Relaxed structures: NbWO4

The outermost plane of O on both faces of a (010) film of NbWO4 was replaced by S or Se. The film has 18 atoms in its cell. They relaxed, at the in-plane lattice that an earlier step gave it.

A (010) film of NbWO4, about 11 Å thick ({110} on the underlying tetragonal axes), relaxed in PBE (VASP):
18
Lattice="2.7979 0 0 0 7.0371 0 0 0 23.1093" pbc="T T F"
O 0 0 6.554
W 1.399 0 7.918
O 1.399 1.999 7.923
O 1.399 5.038 7.923
Nb 0 3.519 8.135
O 0 0 9.443
O 0 3.519 10.036
Nb 0 0 11.555
O 1.399 1.545 11.555
W 1.399 3.519 11.555
O 1.399 5.492 11.555
O 0 3.519 13.073
O 0 0 13.666
Nb 0 3.519 14.974
W 1.399 0 15.192
O 1.399 1.999 15.187
O 1.399 5.038 15.187
O 0 0 16.556

A (010) film of NbWO4, about 11 Å thick ({110} on the underlying tetragonal axes), with S for the outermost O, relaxed in PBE (VASP):
18
Lattice="2.7979 0 0 0 7.0371 0 0 0 23.0039" pbc="T T F"
S 0 0 5.98
W 1.399 0 7.806
O 1.399 2.028 7.845
O 1.399 5.009 7.845
Nb 0 3.519 8.106
O 0 0 9.42
O 0 3.519 9.996
Nb 0 0 11.502
O 1.399 1.552 11.502
W 1.399 3.519 11.502
O 1.399 5.486 11.502
O 0 3.519 13.008
O 0 0 13.584
Nb 0 3.519 14.898
W 1.399 0 15.198
O 1.399 2.028 15.158
O 1.399 5.009 15.158
S 0 0 17.024

A (010) film of NbWO4, about 11 Å thick ({110} on the underlying tetragonal axes), with Se for the outermost O, relaxed in PBE (VASP):
18
Lattice="2.7979 0 0 0 7.0371 0 0 0 23.0039" pbc="T T F"
Se 0 0 5.659
O 1.399 2.013 7.819
O 1.399 5.024 7.819
W 1.399 0 7.859
Nb 0 3.519 8.08
O 0 0 9.374
O 0 3.519 9.985
Nb 0 0 11.502
O 1.399 1.546 11.502
W 1.399 3.519 11.502
O 1.399 5.491 11.502
O 0 3.519 13.019
O 0 0 13.63
Nb 0 3.519 14.924
W 1.399 0 15.145
O 1.399 2.013 15.185
O 1.399 5.024 15.185
Se 0 0 17.345
